Crystal record: SrRhBi (P21/m)

The starting structure is a calculated one from the Alexandria database (agm001059148).

r2SCAN: meta-GGA DFT (our DFT code), gave the structure
PBEsol: plane-wave DFT (our DFT code), relaxed for itself
PET-OMat-S: machine-learned potential, relaxed for itself
optB86b-vdW: plane-wave DFT (VASP), at the r2SCAN geometry

Computing times, on virtual CPUs of a shared AMD EPYC server
Method | k-points | One run
r2SCAN (our DFT code) | 7×8×5 | 83 s on 1 CPU
r2SCAN (VASP) | 7×8×5 | not given
PBEsol (our DFT code) | 7×8×5 | 48 s on 1 CPU
optB86b-vdW (VASP) | 7×8×5 | not given
TM (VASP) | 7×8×5 | not given
r2SCAN (our DFT code, second run) | 7×8×5 | 47 s on 1 CPU
HSE06 (our DFT code) | 7×8×5 | 58 s on 8 CPUs
HSEsol (our DFT code) | 7×8×5 | 49 s on 8 CPUs
PET-OMat-S | n/a | under 1 s on 1 CPU
PBEsol+DMFT (w2dynamics) | 8×6×6 | not given
One run is the wall time to compute the 6-atom cell from scratch, at fixed geometry with those k-points, plus any analysis of its bands, orbitals and charges, which differs between methods. DMFT's k-points and times are for primitive cells, which can have fewer atoms, and one run covers its bands and all the iterations of its loop.

The density of states is a broadened average over interpolated bands, and can be 20% or more from the value at the Fermi level itself.

Property | Method and value
Formation energy (eV/atom) | r2SCAN gives −0.605, PBEsol gives −0.485, PET-OMat-S gives −0.474
Volume per atom (Å³) | r2SCAN gives 30.13, PBEsol gives 28.94, PET-OMat-S gives 30.82
Density of states at E_F (states/eV per atom) | r2SCAN gives 0.44, PBEsol gives 0.53, optB86b-vdW gives 0.53
Highest phonon at Γ (cm⁻¹) | PBEsol gives 223, PET-OMat-S gives 199

It has no band gap in r2SCAN, and the states at the Fermi level are mainly Rh d and Bi p. Dynamical mean-field theory (PBEsol+DMFT in w2dynamics; U = 4.5 eV and J = 0.67 eV on Rh d) describes the paramagnet at 600 K. Such results depend on U and J. The paramagnet is a Fermi liquid. It has a mass enhancement of 1.1 and no large unscreened d moment.

At 0 K, PBEsol finds almost no stiffness against one strain.

The crystal is monoclinic (P21/m). Its primitive cell in JSON:
{"lattice_angstrom": [[5.733, 0.0, 0.0416], [0.0, 4.5889, 0.0], [-1.9339, 0.0, 6.8578]], "species": ["Sr", "Sr", "Rh", "Rh", "Bi", "Bi"], "fractional": [[0.2102, 0.75, 0.2254], [0.7898, 0.25, 0.7746], [0.6411, 0.75, 0.0618], [0.3589, 0.25, 0.9382], [0.2801, 0.75, 0.7313], [0.7199, 0.25, 0.2687]]}